Relaxed structures: Mn2Fe3

In Mn2Fe3, every Mn atom was replaced by Co, Ni or Pt. Each began in the structure of Mn2Fe3, and the atoms and the lattice relaxed within its symmetry.

Pt2Fe3 (C2/m), held on the lattice of Mn2Fe3, spin-polarized, relaxed in PBE (VASP):
{"group": "C2/m", "cell": {"a": 11.631, "b": 4.014, "c": 2.419, "beta": 98.11}, "sites": [["Fe", "2a", 0, 0, 0], ["Fe", "4i", 0.1992, 0, 0.9513], ["Pt", "4i", 0.1094, 0.5, 0.4251]]}
